Relaxed structures: ScInGa2O6

The amount of N in ScInGa2O6 was varied, by putting it in place of one O atom (site 2 of 2) in cells of 20 and 10 atoms. In each cell the atoms and the lattice relaxed.

N substituting for O (site 2 of 2) in ScInGa2O6 (R3), 8.33% N, spin-polarized, relaxed in PBEsol (VASP):
20
Lattice="-5.2163 -0.007 0.0207 -2.6141 -4.5632 -0.0278 2.5694 -1.4385 9.1911" pbc="T T T"
Sc -2.629 -1.443 0.365
O -4.345 -4.338 1.128
O -1.611 -3.13 1.066
O -4.539 -1.564 1.144
Ga -2.61 -4.528 1.972
In -5.233 -3.004 2.71
O -6.316 -4.682 3.419
O -3.244 -3.114 3.429
O -0.92 -1.244 3.444
Ga -2.633 -1.493 4.313
Sc -2.627 -4.54 4.941
O -4.542 -4.625 5.649
O -1.736 -2.843 5.747
O 1.006 -1.639 5.661
Ga 0.013 -3.034 6.584
In -2.631 -1.48 7.301
N -0.959 -4.255 7.964
O -3.731 -3.125 8.045
O -0.663 -1.524 8.047
Ga -2.66 -4.479 8.911

N substituting for O (site 2 of 2) in ScInGa2O6 (R3), 16.7% N, spin-polarized, relaxed in PBEsol (VASP):
10
Lattice="-5.2126 -0.027 0.0452 -2.6296 -4.6231 -0.0618 2.5739 1.6364 4.6089" pbc="T T T"
Sc -2.629 -1.483 0.363
O -1.628 -3.208 0.993
O -4.527 -1.606 1.111
O -1.729 0.182 1.214
Ga 0.038 0.004 2.007
In -5.248 -3.046 2.689
O -3.271 -3.101 3.414
N -0.954 -1.251 3.403
O -3.72 -0.085 3.469
Ga -2.674 -1.475 4.3
